Relaxed structures: NiFe

Films of NiFe with (100) faces were cut to different thicknesses. Each has the bulk's composition, and bare surfaces. Indices refer to the conventional cell of the ordered crystal (P4/nmm). On the cubic axes of the simpler crystal in which Fe and Ni aren't told apart, (100) is of the type {110}. The in-plane lattice was held at the bulk's, and all atoms relaxed.

NiFe (P4/nmm), spin-polarized, relaxed in PBEsol (GPAW):
{"group": "P4/nmm", "origin": 2, "cell": {"a": 2.453, "c": 7.193}, "sites": [["Fe", "2c", 0.25, 0.25, 0.8681], ["Ni", "2c", 0.25, 0.25, 0.3779]]}

The (100) surface of NiFe (P4/nmm), 3.7 Å film, spin-polarized, relaxed in PBEsol (GPAW):
6
Lattice="7.1938 0 0 0 2.453 0 0 0 15.4425" pbc="T T F"
Fe 0.925 0.613 6.587
Ni 4.493 0.613 6.565
Ni 2.743 1.839 7.721
Fe 6.234 1.839 7.721
Fe 0.925 0.613 8.856
Ni 4.493 0.613 8.878

The (100) surface of NiFe (P4/nmm), 4.9 Å film, spin-polarized, relaxed in PBEsol (GPAW):
8
Lattice="7.1938 0 0 0 2.453 0 0 0 16.6637" pbc="T T F"
Fe 0.911 0.613 6.612
Ni 4.462 0.613 6.565
Fe 6.231 1.839 7.637
Ni 2.713 1.839 7.654
Fe 0.963 0.613 9.027
Ni 4.481 0.613 9.01
Ni 2.732 1.839 10.099
Fe 6.283 1.839 10.052

The (100) surface of NiFe (P4/nmm), 6.1 Å film, spin-polarized, relaxed in PBEsol (GPAW):
10
Lattice="7.1938 0 0 0 2.453 0 0 0 17.8849" pbc="T T F"
Fe 0.93 0.614 6.564
Ni 4.485 0.613 6.57
Ni 2.719 1.839 7.648
Fe 6.248 1.839 7.648
Fe 0.944 0.613 8.942
Ni 4.492 0.613 8.942
Ni 2.719 1.839 10.237
Fe 6.248 1.839 10.237
Fe 0.93 0.611 11.321
Ni 4.485 0.613 11.315

The (100) surface of NiFe (P4/nmm), 7.3 Å film, spin-polarized, relaxed in PBEsol (GPAW):
12
Lattice="7.1938 0 0 0 2.453 0 0 0 19.1062" pbc="T T F"
Fe 0.903 0.612 6.591
Ni 4.462 0.612 6.556
Ni 2.706 1.839 7.666
Fe 6.22 1.839 7.657
Ni 4.473 0.613 8.94
Fe 0.938 0.613 8.961
Fe 6.256 1.839 10.145
Ni 2.721 1.839 10.166
Fe 0.974 0.613 11.449
Ni 4.488 0.613 11.44
Fe 6.291 1.839 12.515
Ni 2.731 1.839 12.55
